Relaxed structures: CsK2InCl6

In CsK2InCl6, every K atom was replaced by Na, Rb or Tl. Each began in the structure of CsK2InCl6, and the atoms and the lattice relaxed within its symmetry.

CsK2InCl6 (R3), relaxed in r2SCAN+rVV10+SOC (our DFT code):
{"group": "R3", "cell": {"a": 7.668, "c": 19.737}, "sites": [["Cl", "9b", 0.0164, 0.284, 0.5537], ["Cl", "9b", 0.02, 0.749, 0.404], ["Cs", "3a", 0, 0, 0.0001], ["In", "3a", 0, 0, 0.4833], ["K", "3a", 0, 0, 0.279], ["K", "3a", 0, 0, 0.7987]]}

CsK2InCl6 (R3), relaxed in B3PW91 (VASP):
{"group": "R3", "cell": {"a": 7.801, "c": 20.506}, "sites": [["Cl", "9b", 0.0703, 0.384, 0.1151], ["Cl", "9b", 0.0785, 0.6739, 0.2596], ["Cs", "3a", 0, 0, 0.001], ["In", "3a", 0, 0, 0.5159], ["K", "3a", 0, 0, 0.2059], ["K", "3a", 0, 0, 0.719]]}

CsK2InCl6 (R3), relaxed in LDA (CP2K):
{"group": "R3", "cell": {"a": 7.526, "c": 19.343}, "sites": [["Cl", "9b", 0.0633, 0.3775, 0.1121], ["Cl", "9b", 0.0854, 0.6932, 0.2646], ["Cs", "3a", 0, 0, 0.9974], ["In", "3a", 0, 0, 0.5164], ["K", "3a", 0, 0, 0.2007], ["K", "3a", 0, 0, 0.7213]]}

CsNa2InCl6 (R3), relaxed in PBEsol (our DFT code):
{"group": "R3", "cell": {"a": 7.091, "c": 19.532}, "sites": [["Cl", "9b", 0.0102, 0.3054, 0.4504], ["Cl", "9b", 0.1229, 0.7689, 0.2709], ["Cs", "3a", 0, 0, 0.9803], ["In", "3a", 0, 0, 0.5209], ["Na", "3a", 0, 0, 0.1885], ["Na", "3a", 0, 0, 0.7123]]}

CsNa2InCl6 (R3), relaxed in r2SCAN+rVV10+SOC (our DFT code):
{"group": "R3", "cell": {"a": 7.036, "c": 19.383}, "sites": [["Cl", "9b", 0.015, 0.3104, 0.4508], ["Cl", "9b", 0.1314, 0.7829, 0.2728], ["Cs", "3a", 0, 0, 0.9743], ["In", "3a", 0, 0, 0.5222], ["Na", "3a", 0, 0, 0.1862], ["Na", "3a", 0, 0, 0.712]]}

CsNa2InCl6 (R3), relaxed in B3PW91 (VASP):
{"group": "R3", "cell": {"a": 7.266, "c": 19.946}, "sites": [["Cl", "9b", 0.0288, 0.58, 0.0656], ["Cl", "9b", 0.0443, 0.3643, 0.2156], ["Cs", "3a", 0, 0, 0.0145], ["In", "3a", 0, 0, 0.4807], ["Na", "3a", 0, 0, 0.2881], ["Na", "3a", 0, 0, 0.8071]]}

CsRb2InCl6 (R3), relaxed in PBEsol (our DFT code):
{"group": "R3", "cell": {"a": 7.857, "c": 19.907}, "sites": [["Cl", "9b", 0.0236, 0.7557, 0.591], ["Cl", "9b", 0.0873, 0.3791, 0.1107], ["Cs", "3a", 0, 0, 0.0052], ["In", "3a", 0, 0, 0.5136], ["Rb", "3a", 0, 0, 0.2162], ["Rb", "3a", 0, 0, 0.7255]]}

CsRb2InCl6 (R3), relaxed in r2SCAN (our DFT code):
{"group": "R3", "cell": {"a": 7.974, "c": 19.818}, "sites": [["Cl", "9b", 0.0241, 0.758, 0.5906], ["Cl", "9b", 0.0901, 0.3826, 0.1096], ["Cs", "3a", 0, 0, 0.0051], ["In", "3a", 0, 0, 0.513], ["Rb", "3a", 0, 0, 0.2191], ["Rb", "3a", 0, 0, 0.728]]}

CsRb2InCl6 (R3), relaxed in B3PW91 (VASP):
{"group": "R3", "cell": {"a": 8.005, "c": 20.396}, "sites": [["Cl", "9b", 0.0398, 0.2831, 0.5546], ["Cl", "9b", 0.0921, 0.6907, 0.0769], ["Cs", "3a", 0, 0, 0.9958], ["In", "3a", 0, 0, 0.4863], ["Rb", "3a", 0, 0, 0.2746], ["Rb", "3a", 0, 0, 0.7827]]}

CsTl2InCl6 (R3), relaxed in PBEsol (our DFT code):
{"group": "R3", "cell": {"a": 7.746, "c": 19.788}, "sites": [["Cl", "9b", 0.0723, 0.3831, 0.1129], ["Cl", "9b", 0.0812, 0.6779, 0.2625], ["Cs", "3a", 0, 0, 0.0018], ["In", "3a", 0, 0, 0.5152], ["Tl", "3a", 0, 0, 0.2038], ["Tl", "3a", 0, 0, 0.7189]]}

CsTl2InCl6 (R3), relaxed in r2SCAN (our DFT code):
{"group": "R3", "cell": {"a": 7.89, "c": 19.641}, "sites": [["Cl", "9b", 0.0791, 0.3855, 0.1113], ["Cl", "9b", 0.0814, 0.6728, 0.2619], ["Cs", "3a", 0, 0, 0.0014], ["In", "3a", 0, 0, 0.5143], ["Tl", "3a", 0, 0, 0.2082], ["Tl", "3a", 0, 0, 0.7224]]}

CsTl2InCl6 (R3), relaxed in B3PW91 (VASP):
{"group": "R3", "cell": {"a": 7.926, "c": 20.373}, "sites": [["Cl", "9b", 0.0784, 0.3859, 0.1145], ["Cl", "9b", 0.0796, 0.6679, 0.26], ["Cs", "3a", 0, 0, 0.0019], ["In", "3a", 0, 0, 0.5147], ["Tl", "3a", 0, 0, 0.2082], ["Tl", "3a", 0, 0, 0.7175]]}

CsTl2InCl6 (R3), relaxed in LDA (CP2K):
{"group": "R3", "cell": {"a": 7.718, "c": 18.535}, "sites": [["Cl", "9b", 0.0245, 0.7576, 0.3994], ["Cl", "9b", 0.0287, 0.2853, 0.5589], ["Cs", "3a", 0, 0, 0.0069], ["In", "3a", 0, 0, 0.4858], ["Tl", "3a", 0, 0, 0.2711], ["Tl", "3a", 0, 0, 0.7954]]}

CsTl2InCl6 (R3), held on the lattice of CsK2InCl6, relaxed in HSE06 (our DFT code):
{"group": "R3", "cell": {"a": 7.748, "c": 20.352}, "sites": [["Cl", "9b", 0.0256, 0.2832, 0.5531], ["Cl", "9b", 0.0769, 0.6699, 0.0738], ["Cs", "3a", 0, 0, 0.9948], ["In", "3a", 0, 0, 0.485], ["Tl", "3a", 0, 0, 0.2812], ["Tl", "3a", 0, 0, 0.7924]]}

CsTl2InCl6 (R3), held on the lattice of CsK2InCl6, relaxed in PBEsol (our DFT code):
{"group": "R3", "cell": {"a": 7.655, "c": 19.989}, "sites": [["Cl", "9b", 0.0107, 0.7452, 0.4046], ["Cl", "9b", 0.02, 0.2837, 0.5534], ["Cs", "3a", 0, 0, 0.9963], ["In", "3a", 0, 0, 0.4842], ["Tl", "3a", 0, 0, 0.282], ["Tl", "3a", 0, 0, 0.7978]]}

CsTl2InCl6 (R3), held on the lattice of CsK2InCl6, relaxed in r2SCAN (our DFT code):
{"group": "R3", "cell": {"a": 7.718, "c": 20.137}, "sites": [["Cl", "9b", 0.0737, 0.3844, 0.1127], ["Cl", "9b", 0.0756, 0.6702, 0.2607], ["Cs", "3a", 0, 0, 0.0053], ["In", "3a", 0, 0, 0.5156], ["Tl", "3a", 0, 0, 0.2048], ["Tl", "3a", 0, 0, 0.7197]]}

CsTl2InCl6 (R3), held on the lattice of CsK2InCl6, relaxed in r2SCAN+rVV10+SOC (our DFT code):
{"group": "R3", "cell": {"a": 7.667, "c": 19.74}, "sites": [["Cl", "9b", 0.0114, 0.7456, 0.4042], ["Cl", "9b", 0.0223, 0.2819, 0.5555], ["Cs", "3a", 0, 0, 0.9966], ["In", "3a", 0, 0, 0.4841], ["Tl", "3a", 0, 0, 0.2776], ["Tl", "3a", 0, 0, 0.797]]}

CsTl2InCl6 (R3), held on the lattice of CsK2InCl6, relaxed in B3PW91 (VASP):
{"group": "R3", "cell": {"a": 7.802, "c": 20.507}, "sites": [["Cl", "9b", 0.0003, 0.7429, 0.5929], ["Cl", "9b", 0.075, 0.3845, 0.1144], ["Cs", "3a", 0, 0, 0.0042], ["In", "3a", 0, 0, 0.5152], ["Tl", "3a", 0, 0, 0.2066], ["Tl", "3a", 0, 0, 0.7177]]}
